Relaxed structures: VCoSi

Biaxial strain was applied to VCoSi in the (001) plane. Positive strain is tensile. The atoms and the rest of the lattice relaxed, so that the only stress is the imposed one.

VCoSi (Pnma), -3% biaxial strain in the (001) plane, relaxed in PBEsol:
{"group": "Pnma", "cell": {"a": 5.715, "b": 3.414, "c": 6.918}, "sites": [["Co", "4c", 0.1468, 0.25, 0.563], ["Si", "4c", 0.2336, 0.75, 0.3741], ["V", "4c", 0.0308, 0.25, 0.1752]]}

VCoSi (Pnma), -1.5% biaxial strain in the (001) plane, relaxed in PBEsol:
{"group": "Pnma", "cell": {"a": 5.803, "b": 3.467, "c": 6.831}, "sites": [["Co", "4c", 0.1448, 0.25, 0.5617], ["Si", "4c", 0.2334, 0.75, 0.3749], ["V", "4c", 0.0279, 0.25, 0.1768]]}

VCoSi (Pnma), +1.5% biaxial strain in the (001) plane, relaxed in PBEsol:
{"group": "Pnma", "cell": {"a": 5.98, "b": 3.573, "c": 6.677}, "sites": [["Co", "4c", 0.1406, 0.25, 0.5599], ["Si", "4c", 0.2331, 0.75, 0.3777], ["V", "4c", 0.0219, 0.25, 0.1802]]}

VCoSi (Pnma), +3% biaxial strain in the (001) plane, relaxed in PBEsol:
{"group": "Pnma", "cell": {"a": 6.068, "b": 3.625, "c": 6.607}, "sites": [["Co", "4c", 0.1384, 0.25, 0.5595], ["Si", "4c", 0.2328, 0.75, 0.3794], ["V", "4c", 0.0189, 0.25, 0.1817]]}

VCoSi (Pnma), +3% biaxial strain in the (001) plane, other dimensions held, relaxed in PBEsol:
{"group": "Pnma", "cell": {"a": 6.068, "b": 3.625, "c": 6.751}, "sites": [["Co", "4c", 0.1398, 0.25, 0.56], ["Si", "4c", 0.2327, 0.75, 0.3784], ["V", "4c", 0.0214, 0.25, 0.181]]}
